Crystal record: IrPtCu3Al5 (P4mm)

This crystal was modelled from IrPtNi3Al5 (P4mm; itself made from NiAl by substitution) by replacing Ni by Cu.

The geometry is from r2SCAN (VASP, 500 eV cutoff) under symmetry constraints. Single-point runs followed with the hybrid HSE06 (VASP). Values from the machine-learned potential MACE-MPA-0 and BEEF-vdW (VASP) follow a separate relaxation.

Computing times, on virtual CPUs of a shared Intel Xeon server
Method | k-points | One run
r2SCAN (VASP) | 11×11×2 | 6.1 min on 2 CPUs
BEEF-vdW (VASP) | 11×11×2 | 3.4 min on 1 CPU
HSE06 (VASP) | 10×10×2 | 12 min on 16 CPUs
MACE-MPA-0 | n/a | under 1 s on 1 CPU
One run is the wall time to compute the 10-atom cell from scratch, at fixed geometry with those k-points, plus any analysis of its bands, orbitals and charges, which differs between methods. HSE06 (VASP) takes its exact exchange from every second k-point along each axis.

A machine-learned potential finds that this structure, once disturbed, distorts and gains at least 7 meV per atom. HSE06 tends to make a metal's bands too wide and its moments too large, so a GGA is often nearer to measurement. BEEF-vdW is a GGA with nonlocal correlation for dispersion forces, fitted with surface chemistry in mind. The density of states is a broadened average over interpolated bands, and can be 20% or more from the value at the Fermi level itself.

The crystal is tetragonal (P4mm). Its primitive cell in extended XYZ format, in Å:
10
Lattice="-3.0256 0 0 0 -3.0256 0 0 0 14.5823" pbc="T T T"
Al -1.513 -1.513 1.497
Al -1.513 -1.513 4.451
Al -1.513 -1.513 7.293
Al -1.513 -1.513 10.184
Al -1.513 -1.513 13.036
Cu 0 0 5.912
Cu 0 0 8.747
Cu 0 0 11.553
Ir 0 0 3.001
Pt 0 0 14.529

At 0 K, MACE-MPA-0 finds it unstable, with imaginary vibration in a supercell of 40 atoms (down to 68i cm⁻¹).

Method | Formation energy (eV/atom) | Volume per atom (Å³) | Bulk modulus (GPa) | Density of states at E_F (states/eV per atom)
r2SCAN | −0.526 | 13.35 | n/a | 0.35
HSE06 | n/a | n/a | n/a | 0.23
MACE-MPA-0 | −0.484 | 13.52 | 154 | n/a
BEEF-vdW | −0.464 | 13.89 | n/a | 0.37

It has no band gap in r2SCAN. It has none in HSE06 either.